ScBi2AlO6 (R3)

This crystal was built from ScIn2AlO6 (R3; itself made from In2O3 by substitution) by replacing In by Bi.

Method
The geometry is from PBE (our DFT code, 420 eV cutoff) under symmetry constraints. Single-point runs followed with the hybrid HSE03 (VASP). Values from the machine-learned potential SevenNet-l3i5 follow a separate relaxation.

Computing times, on virtual CPUs of a shared Intel Xeon (Granite Rapids) server
Method | k-points | One run
PBE (our DFT code) | 6×6×6 | 90 s on 1 CPU
r2SCAN (our DFT code) | 6×6×6 | 40 s on 1 CPU
HSE03 (VASP) | 3×3×3 | not given
SevenNet-l3i5 | n/a | under 1 s on 1 CPU
One run is the wall time to compute the 10-atom cell from scratch, at fixed geometry with those k-points, plus any analysis of its bands, orbitals and charges, which differs between methods.

Spin-orbit coupling is left out of the properties listed below, though the crystal holds Bi.

Structure
The crystal is trigonal (R3). Its primitive cell in extended XYZ format, in Å:
10
Lattice="2.8138 1.6246 4.8994 -2.8138 1.6246 4.8994 0 -3.2491 4.8994" pbc="T T T"
O -2.121 -0.324 6.054
O 0.78 1.999 6.054
O 1.342 -1.675 6.054
O 1.71 -0.068 8.633
O -0.796 1.515 8.633
O -0.914 -1.447 8.633
Al 0 0 9.54
Sc 0 0 12.66
Bi 0 0 5.217
Bi 0 0 2.014

Sc has 6 O at 2.10 to 2.25 Å; Al has 6 O at 1.94 to 2.04 Å; Bi has 6 O at 2.24 to 2.65 Å.

Stability
At 0 K, PBE finds no imaginary vibration at the zone centre, though SevenNet-l3i5 finds a vibration that is very soft or unstable.

Properties
Property | Method and value
Band gap (eV) | PBE gives 1.86, HSE03 gives 2.55
Formation energy (eV/atom) | PBE gives −2.055, SevenNet-l3i5 gives −2.086
Volume per atom (Å³) | PBE gives 13.44, SevenNet-l3i5 gives 13.38
Bulk modulus (GPa) | PBE gives 140, SevenNet-l3i5 gives 139
Harmonic-mean electron mass (m_e) | PBE gives 1.085
Shear modulus (GPa) | PBE gives 52, SevenNet-l3i5 gives 50

In PBE the gap is direct; the valence edge is mainly O p; the conduction edge is mainly Bi p and O p.